Relaxed structures: In2Ga2AlAs5

A uniaxial stress strained In2Ga2AlAs5 along [001]. Positive strain is tensile. Indices refer to the conventional cell of the ordered crystal (Cm). The atoms and the rest of the lattice relaxed, so that the only stress is the imposed one.

In2Ga2AlAs5 (Cm), relaxed in r2SCAN (VASP):
{"group": "Cm", "cell": {"a": 21.519, "b": 4.126, "c": 5.832, "beta": 105.66}, "sites": [["Al", "2a", 0.3057, 0.5, 0.8052], ["As", "2a", 0.0939, 0, 0.8667], ["As", "2a", 0.2063, 0.5, 0.4801], ["As", "2a", 0.3066, 0, 0.0417], ["As", "2a", 0.3998, 0.5, 0.6376], ["As", "2a", 0.4937, 0, 0.2292], ["Ga", "2a", 0.4002, 0, 0.3965], ["Ga", "2a", 0.4941, 0.5, 0.9918], ["In", "2a", 0.0966, 0.5, 0.597], ["In", "2a", 0.2033, 0, 0.2043]]}

In2Ga2AlAs5 (Cm), relaxed in PBEsol (VASP):
{"group": "Cm", "cell": {"a": 21.477, "b": 4.122, "c": 5.823, "beta": 105.67}, "sites": [["Al", "2a", 0.1943, 0, 0.1945], ["As", "2a", 0.0063, 0.5, 0.7709], ["As", "2a", 0.1, 0, 0.3628], ["As", "2a", 0.1935, 0.5, 0.9572], ["As", "2a", 0.294, 0, 0.5208], ["As", "2a", 0.4061, 0.5, 0.1337], ["Ga", "2a", 0.006, 0, 0.0079], ["Ga", "2a", 0.0997, 0.5, 0.603], ["In", "2a", 0.2968, 0.5, 0.796], ["In", "2a", 0.4035, 0, 0.4031]]}

In2Ga2AlAs5 (Cm), +0.5% uniaxial strain along [001], relaxed in r2SCAN (VASP):
{"group": "Cm", "cell": {"a": 21.493, "b": 4.12, "c": 5.862, "beta": 105.77}, "sites": [["Al", "2a", 0.3056, 0.5, 0.8051], ["As", "2a", 0.0939, 0, 0.8665], ["As", "2a", 0.2063, 0.5, 0.4798], ["As", "2a", 0.3066, 0, 0.0418], ["As", "2a", 0.3998, 0.5, 0.6376], ["As", "2a", 0.4937, 0, 0.2293], ["Ga", "2a", 0.4002, 0, 0.3965], ["Ga", "2a", 0.4941, 0.5, 0.992], ["In", "2a", 0.0966, 0.5, 0.5971], ["In", "2a", 0.2033, 0, 0.2043]]}

In2Ga2AlAs5 (Cm), +0.5% uniaxial strain along [001], relaxed in PBEsol (VASP):
{"group": "Cm", "cell": {"a": 21.451, "b": 4.115, "c": 5.852, "beta": 105.77}, "sites": [["Al", "2a", 0.3057, 0.5, 0.8055], ["As", "2a", 0.0939, 0, 0.8662], ["As", "2a", 0.2061, 0.5, 0.479], ["As", "2a", 0.3065, 0, 0.0429], ["As", "2a", 0.4, 0.5, 0.6372], ["As", "2a", 0.4937, 0, 0.2292], ["Ga", "2a", 0.4003, 0, 0.397], ["Ga", "2a", 0.494, 0.5, 0.9921], ["In", "2a", 0.0965, 0.5, 0.597], ["In", "2a", 0.2032, 0, 0.204]]}

In2Ga2AlAs5 (Cm), +1% uniaxial strain along [001], relaxed in r2SCAN (VASP):
{"group": "Cm", "cell": {"a": 21.469, "b": 4.113, "c": 5.892, "beta": 105.87}, "sites": [["Al", "2a", 0.3056, 0.5, 0.8051], ["As", "2a", 0.0939, 0, 0.8664], ["As", "2a", 0.2063, 0.5, 0.4796], ["As", "2a", 0.3065, 0, 0.0419], ["As", "2a", 0.3998, 0.5, 0.6377], ["As", "2a", 0.4937, 0, 0.2294], ["Ga", "2a", 0.4002, 0, 0.3965], ["Ga", "2a", 0.4941, 0.5, 0.9921], ["In", "2a", 0.0966, 0.5, 0.5971], ["In", "2a", 0.2033, 0, 0.2042]]}

In2Ga2AlAs5 (Cm), +1% uniaxial strain along [001], relaxed in PBEsol (VASP):
{"group": "Cm", "cell": {"a": 21.427, "b": 4.108, "c": 5.881, "beta": 105.87}, "sites": [["Al", "2a", 0.3057, 0.5, 0.8055], ["As", "2a", 0.0939, 0, 0.866], ["As", "2a", 0.2061, 0.5, 0.4788], ["As", "2a", 0.3065, 0, 0.043], ["As", "2a", 0.4, 0.5, 0.6373], ["As", "2a", 0.4937, 0, 0.2292], ["Ga", "2a", 0.4003, 0, 0.3971], ["Ga", "2a", 0.494, 0.5, 0.9921], ["In", "2a", 0.0965, 0.5, 0.5969], ["In", "2a", 0.2032, 0, 0.204]]}

In2Ga2AlAs5 (Cm), +1.5% uniaxial strain along [001], relaxed in r2SCAN (VASP):
{"group": "Cm", "cell": {"a": 21.445, "b": 4.107, "c": 5.921, "beta": 105.97}, "sites": [["Al", "2a", 0.1944, 0, 0.1949], ["As", "2a", 0.0063, 0.5, 0.7704], ["As", "2a", 0.1003, 0, 0.3623], ["As", "2a", 0.1935, 0.5, 0.9581], ["As", "2a", 0.2936, 0, 0.5206], ["As", "2a", 0.4061, 0.5, 0.1337], ["Ga", "2a", 0.006, 0, 0.0079], ["Ga", "2a", 0.0998, 0.5, 0.6035], ["In", "2a", 0.2967, 0.5, 0.7958], ["In", "2a", 0.4034, 0, 0.4028]]}

In2Ga2AlAs5 (Cm), +1.5% uniaxial strain along [001], relaxed in PBEsol (VASP):
{"group": "Cm", "cell": {"a": 21.403, "b": 4.102, "c": 5.91, "beta": 105.97}, "sites": [["Al", "2a", 0.1943, 0, 0.1945], ["As", "2a", 0.0062, 0.5, 0.7707], ["As", "2a", 0.1, 0, 0.3627], ["As", "2a", 0.1935, 0.5, 0.9569], ["As", "2a", 0.2939, 0, 0.5213], ["As", "2a", 0.4061, 0.5, 0.1341], ["Ga", "2a", 0.006, 0, 0.0079], ["Ga", "2a", 0.0997, 0.5, 0.603], ["In", "2a", 0.2968, 0.5, 0.7959], ["In", "2a", 0.4035, 0, 0.403]]}

In2Ga2AlAs5 (Cm), +1.5% uniaxial strain along [001], other dimensions held, relaxed in r2SCAN (VASP):
{"group": "Cm", "cell": {"a": 21.545, "b": 4.127, "c": 5.921, "beta": 105.89}, "sites": [["Al", "2a", 0.3056, 0.5, 0.8048], ["As", "2a", 0.0939, 0, 0.8662], ["As", "2a", 0.2063, 0.5, 0.4793], ["As", "2a", 0.3065, 0, 0.0418], ["As", "2a", 0.3998, 0.5, 0.6379], ["As", "2a", 0.4938, 0, 0.2297], ["Ga", "2a", 0.4002, 0, 0.3963], ["Ga", "2a", 0.4941, 0.5, 0.9921], ["In", "2a", 0.0966, 0.5, 0.5974], ["In", "2a", 0.2033, 0, 0.2044]]}

In2Ga2AlAs5 (Cm), +1.5% uniaxial strain along [001], other dimensions held, relaxed in PBEsol (VASP):
{"group": "Cm", "cell": {"a": 21.5, "b": 4.122, "c": 5.91, "beta": 105.89}, "sites": [["Al", "2a", 0.3057, 0.5, 0.8053], ["As", "2a", 0.094, 0, 0.8659], ["As", "2a", 0.206, 0.5, 0.4786], ["As", "2a", 0.3065, 0, 0.043], ["As", "2a", 0.4, 0.5, 0.6374], ["As", "2a", 0.4938, 0, 0.2294], ["Ga", "2a", 0.4003, 0, 0.3968], ["Ga", "2a", 0.4941, 0.5, 0.9921], ["In", "2a", 0.0966, 0.5, 0.5972], ["In", "2a", 0.2032, 0, 0.2043]]}
